Relaxed structures: La3Pt3Ge

Films of La3Pt3Ge were cut with (010) or (110) faces. Each has the bulk's composition, and bare surfaces. Indices refer to the conventional cell of the ordered crystal (P-1). The in-plane lattice was held at the bulk's, and all atoms relaxed.

The (010) surface of La3Pt3Ge (P-1), 10.9 Å film, relaxed in r2SCAN:
28
Lattice="4.2581 -0.0052 0 -2.1028 14.1893 0 0 0 22.128" pbc="T T F"
La 0.007 8.631 6.632
La 2.12 3.052 6.722
La 0.012 12.958 6.769
Ge -0.003 5.252 6.939
Pt 2.127 6.497 7.201
Pt -0.016 0.841 7.347
Pt 2.14 10.724 7.446
Ge 2.142 8.474 8.847
Pt 0.006 3.176 9.107
Pt 2.153 12.964 9.32
La 2.127 0.954 9.801
La 0.018 10.809 9.811
La 2.143 5.394 9.896
Pt 0.013 7.801 9.99
Pt 0.016 6.093 12.138
La 2.143 8.495 12.232
La 0.011 3.084 12.317
La 2.16 12.934 12.327
Pt 2.134 0.925 12.808
Pt 0.023 10.718 13.021
Ge 2.145 5.415 13.281
Pt 2.146 3.165 14.682
Pt 0.045 13.053 14.781
Pt 2.16 7.392 14.927
Ge 0.031 8.642 15.189
La 0.016 0.936 15.359
La 2.167 10.836 15.406
La 0.021 5.263 15.496

The (010) surface of La3Pt3Ge (P-1), 10.9 Å film, relaxed in PBEsol:
28
Lattice="4.2357 -0.0047 0 -2.0901 13.9469 0 0 0 22.128" pbc="T T F"
La 0.012 8.506 6.687
La 2.113 2.966 6.772
La 0.018 12.741 6.824
Ge 0.002 5.148 7.073
Pt 2.121 6.401 7.243
Pt -0.009 0.833 7.394
Pt 2.136 10.562 7.491
Ge 2.132 8.355 8.882
Pt 0.005 3.148 9.086
Pt 2.143 12.752 9.345
La 2.116 0.93 9.81
La 0.021 10.639 9.84
La 2.131 5.286 9.924
Pt 0.014 7.65 9.987
Pt 0.016 6.007 12.141
La 2.134 8.366 12.204
La 0.009 3.018 12.288
La 2.15 12.722 12.318
Pt 2.123 0.901 12.783
Pt 0.025 10.509 13.042
Ge 2.133 5.297 13.246
Pt 2.13 3.091 14.637
Pt 0.039 12.824 14.734
Pt 2.145 7.251 14.885
Ge 0.028 8.509 15.055
La 0.012 0.915 15.304
La 0.018 5.151 15.441
La 2.153 10.687 15.356
